Relaxed structures: RuAl

In RuAl, every Al atom was replaced by Ti, Ga or Zr. Each began in the structure of RuAl, and the atoms and the lattice relaxed within its symmetry.

RuGa (Pm-3m), relaxed in RPBE (VASP):
{"group": "Pm-3m", "cell": {"a": 3.049}, "sites": [["Ga", "1a", 0, 0, 0], ["Ru", "1b", 0.5, 0.5, 0.5]]}

RuTi (Pm-3m), held on the lattice of RuAl, relaxed in RPBE (VASP):
{"group": "Pm-3m", "cell": {"a": 3.019}, "sites": [["Ru", "1b", 0.5, 0.5, 0.5], ["Ti", "1a", 0, 0, 0]]}
